Relaxed structures: Fe2PtPd3Ni2

Biaxial strain was applied to Fe2PtPd3Ni2 in the (001) plane. Positive strain is tensile. Indices refer to the conventional cell of the ordered crystal (Pmm2). On the tetragonal axes of the simpler crystal in which Ni and Pd aren't told apart, (001) is of the type {001}. The atoms and the rest of the lattice relaxed, so that the only stress is the imposed one.

Fe2PtPd3Ni2 (Pmm2), -0.8% biaxial strain in the (001) plane, spin-polarized, relaxed in PBEsol (VASP):
{"group": "Pmm2", "cell": {"a": 3.687, "b": 3.722, "c": 7.517}, "sites": [["Fe", "1a", 0, 0, 0.5065], ["Fe", "1a", 0, 0, 0.9933], ["Ni", "1b", 0, 0.5, 0.7409], ["Ni", "1d", 0.5, 0.5, 0.5061], ["Pd", "1b", 0, 0.5, 0.2616], ["Pd", "1c", 0.5, 0, 0.2607], ["Pd", "1c", 0.5, 0, 0.7382], ["Pt", "1d", 0.5, 0.5, 0.9927]]}

Fe2PtPd3Ni2 (Pmm2), +0.8% biaxial strain in the (001) plane, spin-polarized, relaxed in PBEsol (VASP):
{"group": "Pmm2", "cell": {"a": 3.747, "b": 3.782, "c": 7.375}, "sites": [["Fe", "1a", 0, 0, 0.5066], ["Fe", "1a", 0, 0, 0.9931], ["Ni", "1b", 0, 0.5, 0.7406], ["Ni", "1d", 0.5, 0.5, 0.5064], ["Pd", "1b", 0, 0.5, 0.2619], ["Pd", "1c", 0.5, 0, 0.2611], ["Pd", "1c", 0.5, 0, 0.7378], ["Pt", "1d", 0.5, 0.5, 0.9925]]}

Fe2PtPd3Ni2 (Pmm2), +1.6% biaxial strain in the (001) plane, spin-polarized, relaxed in PBEsol (VASP):
{"group": "Pmm2", "cell": {"a": 3.776, "b": 3.812, "c": 7.304}, "sites": [["Fe", "1a", 0, 0, 0.5067], ["Fe", "1a", 0, 0, 0.993], ["Ni", "1b", 0, 0.5, 0.7405], ["Ni", "1d", 0.5, 0.5, 0.5065], ["Pd", "1b", 0, 0.5, 0.2621], ["Pd", "1c", 0.5, 0, 0.2612], ["Pd", "1c", 0.5, 0, 0.7376], ["Pt", "1d", 0.5, 0.5, 0.9924]]}

Fe2PtPd3Ni2 (Pmm2), +1.6% biaxial strain in the (001) plane, other dimensions held, spin-polarized, relaxed in PBEsol (VASP):
{"group": "Pmm2", "cell": {"a": 3.776, "b": 3.812, "c": 7.446}, "sites": [["Fe", "1a", 0, 0, 0.5064], ["Fe", "1a", 0, 0, 0.9932], ["Ni", "1b", 0, 0.5, 0.741], ["Ni", "1d", 0.5, 0.5, 0.5063], ["Pd", "1b", 0, 0.5, 0.2618], ["Pd", "1c", 0.5, 0, 0.2609], ["Pd", "1c", 0.5, 0, 0.7379], ["Pt", "1d", 0.5, 0.5, 0.9925]]}
